Hexagonal Ta2NbC3 from first principles

Ta2NbC3 was built from Ta2NbN3 (P-6m2; itself made from TaN by substitution) by replacing N by C.

How was it computed?
GPAW relaxed the cell in PBE, with GPAW's PBE PAW data sets, plane waves to 850 eV, Gaussian smearing of 0.1 eV. A copy was also relaxed with the machine-learned potential PET-OMAD-S.

Computing times, on virtual CPUs of a shared server
Method | k-points | One run
PBE (GPAW) | 15×15×5 | 2.8 min on 2 CPUs
r2SCAN+rVV10 (VASP) | 15×15×5 | not given
PET-OMAD-S | n/a | under 1 s on 1 CPU
One run is the wall time to compute the 6-atom cell from scratch, at fixed geometry with those k-points, plus any analysis of its bands, orbitals and charges, which differs between methods.

The density of states is a broadened average over interpolated bands, and can be 20% or more from the value at the Fermi level itself. The formation energy's elemental references include diamond-cubic C.

What does the calculation predict?
Property | Method and value
Formation energy (eV/atom) | PBE gives −0.232, PET-OMAD-S gives −0.256
Volume per atom (Å³) | PBE gives 11.61, PET-OMAD-S gives 11.32
Bulk modulus (GPa) | PET-OMAD-S gives 267
Density of states at E_F (states/eV per atom) | PBE gives 0.84

It has no band gap in PBE, and the states at the Fermi level are mainly Ta d and Nb d.

What is known of its stability?
At 0 K, PET-OMAD-S finds no imaginary vibration in a supercell of 24 atoms.

Where are the atoms?
{"space_group": "P-6m2 (No. 187)", "abc_angstrom": [3.052, 3.052, 8.637], "angles": [90, 90, 120], "sites": [["C", "2i", 0.6667, 0.3333, 0.333], ["C", "1e", 0.6667, 0.3333, 0], ["Nb", "1b", 0, 0, 0.5], ["Ta", "2g", 0, 0, 0.167]]}